Relaxed structures: CdZnO2

In CdZnO2, every Zn atom was replaced by Co or Cu. Each began in the structure of CdZnO2, and the atoms and the lattice relaxed within its symmetry.

CdZnO2 (Pmc21), relaxed in PBEsol (VASP):
{"group": "Pmc2_1", "cell": {"a": 3.38, "b": 5.989, "c": 5.492}, "sites": [["Cd", "2a", 0, 0.3264, 0.999], ["O", "2a", 0, 0.3169, 0.5949], ["O", "2b", 0.5, 0.1379, 0.1442], ["Zn", "2b", 0.5, 0.1622, 0.5014]]}
